Relaxed structures: In8P7As

In In8P7As, every P atom was replaced by N or Sb. Each began in the structure of In8P7As, and the atoms and the lattice relaxed within its symmetry.

In8Sb7As (R3), relaxed in PBEsol (VASP):
{"group": "R3", "cell": {"a": 11.119, "c": 13.666}, "sites": [["As", "3a", 0, 0, 0.136], ["In", "3a", 0, 0, 0.3302], ["In", "3a", 0, 0, 0.6638], ["In", "9b", 0.0468, 0.7858, 0.1138], ["In", "9b", 0.112, 0.3881, 0.5526], ["Sb", "3a", 0, 0, 0.8702], ["Sb", "9b", 0.0016, 0.7474, 0.6251], ["Sb", "9b", 0.0882, 0.4101, 0.0418]]}
